La2PtPdP2 (P-6m2)

The starting structure is a calculated one from the Open Quantum Materials Database.

How was it computed?
r2SCAN: meta-GGA DFT (our DFT code), gave the structure
PBEsol: plane-wave DFT (our DFT code), relaxed for itself

Computing times, on virtual CPUs of a shared AMD EPYC server
Method | k-points | One run
r2SCAN (our DFT code) | 10×10×5 | 47 s on 1 CPU
PBEsol (our DFT code) | 10×10×5 | 32 s on 1 CPU
rMS-RPBEl (VASP) | 10×10×5 | not given
MS2 (VASP) | 10×10×5 | not given
HSE06 (our DFT code) | 8×8×4 | 55 s on 4 CPUs
One run is the wall time to compute the 6-atom cell from scratch, at fixed geometry with those k-points, plus any analysis of its bands, orbitals and charges, which differs between methods.

The formation energy's elemental references include orthorhombic P. The plasma energy is the unscreened one, from the bands' slopes on the Fermi surface, which was sampled on a fine grid of its own, and not on the k-mesh. It is not the plasmon's energy, which is shifted by transitions between bands. Among metals that have been measured, Drude fits to optical data mostly come within 10% of such values for simple and noble metals. They are up to about 40% lower for transition metals and their compounds, and lower still for strongly correlated ones. The mean over directions is a root mean square, and can be far from the value in any one direction: here the values in the basal plane and along c differ by a factor of up to 2.0. Spin-orbit coupling can matter with Pt: in tests on metals with 5d elements, it lowered the plasma energy by 5% typically and 17% at most. The resistivity is only the part that phonons cause in a perfect, ordered crystal, by the Boltzmann equation with harmonic phonons and no thermal expansion. In tests, half of 74 compounds measured 1.1 to 2 times r2SCAN's value, or 1.2 to 2.1 times PBEsol's, in part from their defects. A quarter measured more, carbides often several times as much, and a few about a third less than was computed. Spin-orbit coupling is left out, and can matter with Pt: in tests with Ta, W, Re, Ir and Pt, leaving it out put the resistivity 4 to 36% low. The mean over directions is the inverse of the mean conductivity, and is near a polycrystal's value.

Where are the atoms?
data_La2PtPdP2
_symmetry_space_group_name_H-M 'P-6m2'
_symmetry_Int_Tables_number 187
_cell_length_a 4.247
_cell_length_b 4.247
_cell_length_c 8.137
_cell_angle_alpha 90
_cell_angle_beta 90
_cell_angle_gamma 120
loop_
_atom_site_label
_atom_site_fract_x
_atom_site_fract_y
_atom_site_fract_z
P1 0.3333 0.6667 0.5
P2 0.6667 0.3333 0
Pd1 0.3333 0.6667 0
La1 0 0 0.2493
Pt1 0.6667 0.3333 0.5

What is known of its stability?
At 0 K, r2SCAN finds no imaginary vibration in a supercell of 192 atoms.

What does the calculation predict?
Property | r2SCAN | PBEsol
Formation energy (eV/atom) | −1.500 | −1.378
Volume per atom (Å³) | 21.18 | 20.49
Resistivity from phonons at 300 K (mean over directions), in μΩ cm | 48.7 | 50.2
Drude plasma energy (mean over directions), in eV | 2.28 | 2.34

It has no band gap in r2SCAN. It has none in HSE06 either.